Relaxed structures: FeRh4AuGa2

One point defect at a time was put into FeRh4AuGa2: Ga vacancy (next to 4 Au and 8 Rh); Fe-on-Au antisite. The perfect cell has 32 atoms. Its lattice was held, and the atoms relaxed.

A neutral Ga vacancy (next to 4 Au and 8 Rh) in FeRh4AuGa2 (P4/mmm), 32-atom cell, spin-polarized, relaxed in PBEsol:
{"group": "I4/mmm", "cell": {"a": 8.096, "c": 13.512}, "sites": [["Au", "8h", 0.2328, 0.2328, 0], ["Fe", "4d", 0, 0.5, 0.25], ["Fe", "4e", 0, 0, 0.2564], ["Ga", "2b", 0, 0, 0.5], ["Ga", "4c", 0, 0.5, 0], ["Ga", "8f", 0.25, 0.25, 0.25], ["Rh", "16n", 0, 0.2481, 0.1412], ["Rh", "16n", 0, 0.2512, 0.3732]]}

A neutral Fe-on-Au antisite in FeRh4AuGa2 (P4/mmm), 32-atom cell, spin-polarized, relaxed in PBEsol:
{"group": "I4/mmm", "cell": {"a": 8.096, "c": 13.512}, "sites": [["Au", "2a", 0, 0, 0], ["Au", "4c", 0, 0.5, 0], ["Fe", "2b", 0, 0, 0.5], ["Fe", "8f", 0.25, 0.25, 0.25], ["Ga", "4d", 0, 0.5, 0.25], ["Ga", "4e", 0, 0, 0.2517], ["Ga", "8h", 0.2498, 0.2498, 0.5], ["Rh", "16n", 0, 0.246, 0.3711], ["Rh", "16n", 0, 0.2513, 0.1354]]}
